Relaxed structures: LiMnSb

One point defect at a time was put into LiMnSb: Li-on-Mn antisite; Mn-on-Sb antisite; Sb interstitial. The perfect cell has 24 atoms. Its lattice was held, and the atoms relaxed.

LiMnSb (P4/nmm), spin-polarized, relaxed in r2SCAN+rVV10:
{"group": "P4/nmm", "origin": 2, "cell": {"a": 4.496, "c": 6.584}, "sites": [["Li", "2a", 0.25, 0.75, 0], ["Mn", "2b", 0.25, 0.75, 0.5], ["Sb", "2c", 0.25, 0.25, 0.7413]]}

A neutral Li-on-Mn antisite in LiMnSb (P4/nmm), 24-atom cell, spin-polarized, relaxed in r2SCAN:
{"group": "I-42m", "cell": {"a": 6.396, "c": 26.449}, "sites": [["Li", "2a", 0, 0, 0], ["Li", "4e", 0, 0, 0.1233], ["Li", "4e", 0, 0, 0.3761], ["Li", "8h", 0, 0.5, 0.1246], ["Mn", "2b", 0, 0, 0.5], ["Mn", "4c", 0, 0.5, 0], ["Mn", "4d", 0, 0.5, 0.25], ["Mn", "4e", 0, 0, 0.2503], ["Sb", "8i", 0.2477, 0.2477, 0.5604], ["Sb", "8i", 0.2492, 0.2492, 0.81]]}

A neutral Li-on-Mn antisite in LiMnSb (P4/nmm), 24-atom cell, spin-polarized, relaxed in PBEsol:
{"group": "I-42m", "cell": {"a": 6.164, "c": 26.195}, "sites": [["Li", "2a", 0, 0, 0], ["Li", "4e", 0, 0, 0.1235], ["Li", "4e", 0, 0, 0.3754], ["Li", "8h", 0, 0.5, 0.1246], ["Mn", "2b", 0, 0, 0.5], ["Mn", "4c", 0, 0.5, 0], ["Mn", "4d", 0, 0.5, 0.25], ["Mn", "4e", 0, 0, 0.2503], ["Sb", "8i", 0.2453, 0.2453, 0.5594], ["Sb", "8i", 0.2492, 0.2492, 0.8087]]}

A neutral Li-on-Mn antisite in LiMnSb (P4/nmm), 24-atom cell, spin-polarized, relaxed in r2SCAN+rVV10:
{"group": "I-42m", "cell": {"a": 6.359, "c": 26.337}, "sites": [["Li", "2a", 0, 0, 0], ["Li", "4e", 0, 0, 0.1234], ["Li", "4e", 0, 0, 0.3761], ["Li", "8h", 0, 0.5, 0.1246], ["Mn", "2b", 0, 0, 0.5], ["Mn", "4c", 0, 0.5, 0], ["Mn", "4d", 0, 0.5, 0.25], ["Mn", "4e", 0, 0, 0.2502], ["Sb", "8i", 0.248, 0.248, 0.5606], ["Sb", "8i", 0.2494, 0.2494, 0.8102]]}

A neutral Mn-on-Sb antisite in LiMnSb (P4/nmm), 24-atom cell, spin-polarized, relaxed in r2SCAN:
24
Lattice="-4.5224 4.5224 0 -4.5224 -4.5224 0 0 -4.5224 13.2247" pbc="T T T"
Li -4.406 0 0.047
Li -0.116 0 0.047
Mn -6.784 0 1.578
Sb -2.261 0 1.869
Mn -4.345 -4.522 3.274
Mn -2.261 -2.479 3.264
Mn -6.784 -2.043 3.264
Mn -4.699 0 3.274
Sb -4.522 -2.261 4.876
Sb -4.522 2.261 4.876
Li -4.538 -4.522 6.588
Li -6.784 -2.279 6.586
Li -2.261 -2.244 6.586
Li -4.506 0 6.588
Sb -2.261 -4.522 8.348
Sb -6.784 -4.522 8.361
Mn -4.521 -4.522 9.945
Mn -6.784 -2.258 9.942
Mn -2.261 -2.264 9.942
Mn -4.524 0 9.945
Sb -4.522 -6.784 11.555
Sb -4.522 -2.261 11.555
Li -2.261 -6.587 13.193
Li -2.261 -2.458 13.193

A neutral Mn-on-Sb antisite in LiMnSb (P4/nmm), 24-atom cell, spin-polarized, relaxed in PBEsol (doubtful):
24
Lattice="-4.3584 4.3584 0 -4.3584 -4.3584 0 0 -4.3584 13.0976" pbc="T T T"
Li -2.179 -2.11 0.088
Li -4.31 0 0.109
Li -0.049 0 0.109
Li -2.179 2.11 0.088
Mn -6.538 0 1.859
Sb -2.179 0 1.978
Mn -2.179 -2.521 3.121
Mn -6.538 -1.837 3.121
Mn -4.116 -4.358 3.153
Mn -4.6 0 3.153
Sb -4.358 -2.179 4.701
Sb -4.358 2.179 4.701
Li -4.375 -4.358 6.482
Li -6.538 -2.2 6.482
Li -2.179 -2.159 6.482
Li -4.342 0 6.482
Sb -6.538 -4.358 8.303
Sb -2.179 -4.358 8.281
Mn -4.352 -4.358 9.857
Mn -6.538 -2.174 9.858
Mn -2.179 -2.185 9.858
Mn -4.365 0 9.857
Sb -4.358 -6.538 11.428
Sb -4.358 -2.179 11.428

A neutral Sb interstitial in LiMnSb (P4/nmm), 24-atom cell, spin-polarized, relaxed in r2SCAN:
25
Lattice="-4.5224 4.5224 0 -4.5224 -4.5224 0 0 -4.5224 13.2247" pbc="T T T"
Li -4.447 -4.456 0.043
Li -6.759 -2.139 0.032
Li -2.134 -2.139 0.032
Li -4.447 0.186 0.039
Sb -6.695 0.12 1.683
Sb -2.199 0.12 1.683
Mn -4.447 -4.349 3.175
Mn -6.657 -2.144 3.237
Mn -2.236 -2.144 3.237
Mn -4.447 0.079 3.26
Sb -4.447 2.4 4.659
Sb -4.447 -2.147 4.943
Li -6.169 -4.507 5.582
Li -2.724 -4.507 5.582
Li -4.447 0.293 6.503
Li -4.447 -2.361 7.884
Sb -4.447 -6.525 8.208
Sb -6.745 -4.345 8.385
Sb -2.148 -4.345 8.385
Mn -6.836 -2.099 10.021
Mn -2.057 -2.099 10.021
Mn -4.447 -4.45 10.076
Mn -4.447 0.193 10.074
Sb -4.447 -2.131 11.486
Sb -4.447 -6.656 11.785

A neutral Sb interstitial in LiMnSb (P4/nmm), 24-atom cell, spin-polarized, relaxed in PBEsol:
25
Lattice="-4.3584 4.3584 0 -4.3584 -4.3584 0 0 -4.3584 13.0976" pbc="T T T"
Li -4.285 0.163 0.046
Li -4.285 -4.285 0.075
Li -6.505 -2.066 0.057
Li -2.065 -2.066 0.057
Sb -6.439 0.112 1.748
Sb -2.131 0.112 1.748
Mn -4.285 -4.168 3.205
Mn -6.401 -2.069 3.256
Mn -2.169 -2.069 3.256
Mn -4.285 0.066 3.316
Sb -4.285 2.327 4.662
Sb -4.285 -2.075 4.931
Li -6.174 -4.275 5.304
Li -6.755 0.084 5.304
Li -4.285 0.222 6.439
Li -4.285 -2.218 7.903
Sb -4.285 -6.328 8.124
Sb -6.49 -4.207 8.293
Sb -2.081 -4.207 8.293
Mn -4.285 -4.301 9.937
Mn -6.536 -2.032 9.925
Mn -2.034 -2.032 9.925
Mn -4.285 0.179 9.933
Sb -4.285 -2.056 11.356
Sb -4.285 -6.423 11.576

A neutral Sb interstitial in LiMnSb (P4/nmm), 24-atom cell, spin-polarized, relaxed in r2SCAN+rVV10:
25
Lattice="-4.4961 4.4961 0 -4.4961 -4.4961 0 0 -4.4961 13.1683" pbc="T T T"
Li -4.421 -4.432 0.048
Li -6.721 -2.129 0.037
Li -2.121 -2.129 0.037
Li -4.421 0.184 0.04
Sb -6.655 0.117 1.673
Sb -2.187 0.117 1.673
Mn -4.421 -4.324 3.166
Mn -6.618 -2.134 3.227
Mn -2.223 -2.134 3.227
Mn -4.421 0.077 3.254
Sb -4.421 2.387 4.656
Sb -4.421 -2.136 4.934
Li -6.17 -4.464 5.527
Li -2.671 -4.464 5.527
Li -4.421 0.278 6.475
Li -4.421 -2.337 7.861
Sb -4.421 -6.486 8.166
Sb -6.705 -4.32 8.337
Sb -2.137 -4.32 8.337
Mn -4.421 -4.423 10.035
Mn -6.789 -2.088 9.983
Mn -2.053 -2.088 9.983
Mn -4.421 0.188 10.03
Sb -4.421 -2.119 11.447
Sb -4.421 -6.62 11.736
